Relaxed structures: SrCa2NP

In SrCa2NP, every Sr atom was replaced by Ba or Pb. Each began in the structure of SrCa2NP, and the atoms and the lattice relaxed within its symmetry.

SrCa2NP (P4/mmm), unstable to distortion according to a learned potential, relaxed in r2SCAN (VASP):
{"group": "P4/mmm", "cell": {"a": 4.737, "c": 5.038}, "sites": [["Ca", "2e", 0, 0.5, 0.5], ["N", "1b", 0, 0, 0.5], ["P", "1c", 0.5, 0.5, 0], ["Sr", "1a", 0, 0, 0]]}

SrCa2NP (P4/mmm), unstable to distortion according to a learned potential, relaxed in PBEsol (Quantum ESPRESSO):
{"group": "P4/mmm", "cell": {"a": 4.685, "c": 4.986}, "sites": [["Ca", "2e", 0, 0.5, 0.5], ["N", "1b", 0, 0, 0.5], ["P", "1c", 0.5, 0.5, 0], ["Sr", "1a", 0, 0, 0]]}

SrCa2NP (P4/mmm), unstable to distortion according to a learned potential, relaxed in PBEsol+D3(BJ) (VASP):
{"group": "P4/mmm", "cell": {"a": 4.637, "c": 4.93}, "sites": [["Ca", "2e", 0, 0.5, 0.5], ["N", "1b", 0, 0, 0.5], ["P", "1c", 0.5, 0.5, 0], ["Sr", "1a", 0, 0, 0]]}

BaCa2NP (P4/mmm), unstable to distortion according to a learned potential, relaxed in PBEsol (Quantum ESPRESSO):
{"group": "P4/mmm", "cell": {"a": 4.747, "c": 5.321}, "sites": [["Ba", "1a", 0, 0, 0], ["Ca", "2e", 0, 0.5, 0.5], ["N", "1b", 0, 0, 0.5], ["P", "1c", 0.5, 0.5, 0]]}

BaCa2NP (P4/mmm), unstable to distortion according to a learned potential, relaxed in PBEsol+D3(BJ) (VASP):
{"group": "P4/mmm", "cell": {"a": 4.7, "c": 5.204}, "sites": [["Ba", "1a", 0, 0, 0], ["Ca", "2e", 0, 0.5, 0.5], ["N", "1b", 0, 0, 0.5], ["P", "1c", 0.5, 0.5, 0]]}

PbCa2NP (P4/mmm), unstable to distortion according to a learned potential, relaxed in PBEsol (Quantum ESPRESSO):
{"group": "P4/mmm", "cell": {"a": 4.709, "c": 4.762}, "sites": [["Ca", "2e", 0, 0.5, 0.5], ["N", "1b", 0, 0, 0.5], ["P", "1c", 0.5, 0.5, 0], ["Pb", "1a", 0, 0, 0]]}

PbCa2NP (P4/mmm), unstable to distortion according to a learned potential, relaxed in PBEsol+D3(BJ) (VASP):
{"group": "P4/mmm", "cell": {"a": 4.658, "c": 4.692}, "sites": [["Ca", "2e", 0, 0.5, 0.5], ["N", "1b", 0, 0, 0.5], ["P", "1c", 0.5, 0.5, 0], ["Pb", "1a", 0, 0, 0]]}

BaCa2NP (P4/mmm), held on the lattice of SrCa2NP, relaxed in r2SCAN (VASP):
{"group": "P4/mmm", "cell": {"a": 4.738, "c": 5.038}, "sites": [["Ba", "1a", 0, 0, 0], ["Ca", "2e", 0, 0.5, 0.5], ["N", "1b", 0, 0, 0.5], ["P", "1c", 0.5, 0.5, 0]]}

BaCa2NP (P4/mmm), held on the lattice of SrCa2NP, relaxed in PBEsol (Quantum ESPRESSO):
{"group": "P4/mmm", "cell": {"a": 4.685, "c": 4.986}, "sites": [["Ba", "1a", 0, 0, 0], ["Ca", "2e", 0, 0.5, 0.5], ["N", "1b", 0, 0, 0.5], ["P", "1c", 0.5, 0.5, 0]]}

BaCa2NP (P4/mmm), held on the lattice of SrCa2NP, relaxed in PBEsol+D3(BJ) (VASP):
{"group": "P4/mmm", "cell": {"a": 4.637, "c": 4.93}, "sites": [["Ba", "1a", 0, 0, 0], ["Ca", "2e", 0, 0.5, 0.5], ["N", "1b", 0, 0, 0.5], ["P", "1c", 0.5, 0.5, 0]]}
